Tetragonal Ag2ZnCd from first principles

This crystal was derived from Ag2ZnIn (I-4m2) by replacing In by Cd.

How was it computed?
r2SCAN: meta-GGA DFT (our DFT code), gave the structure
PBEsol: plane-wave DFT (our DFT code), relaxed for itself

Computing times, on virtual CPUs of a shared AMD EPYC server
Method | k-points | One run
r2SCAN (our DFT code) | 13×13×13 | 73 s on 1 CPU
PBEsol (our DFT code) | 13×13×13 | 64 s on 1 CPU
r2SCAN+D3(BJ) (GPAW) | 13×13×13 | not given
HSE06 (our DFT code) | 11×11×11 | 52 s on 12 CPUs
HSE03 (our DFT code) | 11×11×11 | 65 s on 12 CPUs
One run is the wall time to compute the 4-atom cell from scratch, at fixed geometry with those k-points, plus any analysis of its bands, orbitals and charges, which differs between methods.

The plasma energy is the unscreened one, from the bands' slopes on the Fermi surface, which was sampled on a fine grid of its own, and not on the k-mesh. It is not the plasmon's energy, which is shifted by transitions between bands. Among metals that have been measured, Drude fits to optical data mostly come within 10% of such values for simple and noble metals. They are up to about 40% lower for transition metals and their compounds, and lower still for strongly correlated ones. The mean over directions is a root mean square. The product ρλ of resistivity and mean free path follows from the Fermi surface alone, which was sampled on a fine grid of its own, and not on the k-mesh. It assumes one mean free path λ for all electrons, and gives neither ρ nor λ by itself. The smaller it is, the less resistivity a thin film's or wire's surfaces add. As a guide to real films it is rough: among metals that have been measured, fits to resistivity against thickness match it for some, and are larger for most, at times tenfold. The mean over directions is a harmonic one.

Where are the atoms?
The crystal is tetragonal, I-4m2 (No. 119), with a = 3.992 Å, c = 8.655 Å. Its sites are Zn 2b (0, 0, 1/2); Ag 2a (0, 0, 0), 2d (1/2, 0, 1/4); Cd 2c (0, 1/2, 1/4).

What does the calculation predict?
Formation energy (eV/atom): r2SCAN gives −0.020, PBEsol gives −0.048
Volume per atom (Å³): r2SCAN gives 17.24, PBEsol gives 16.75
Drude plasma energy (mean over directions), in eV: r2SCAN gives 8.43, PBEsol gives 8.28
Resistivity times mean free path, ρλ (mean over directions), in 10⁻¹⁶ Ω m²: r2SCAN gives 10.1, PBEsol gives 10.0

It has no band gap in r2SCAN. It has none in HSE06 or HSE03 either. SOGGA11 in the program VASP disagrees on the volume per atom, giving 18.64 Å³.

What is known of its stability?
At 0 K, PBEsol finds an imaginary vibration in a supercell of 500 atoms, which may only come from too few k-points, though PBEsol in the program VASP finds no imaginary vibration at the zone centre.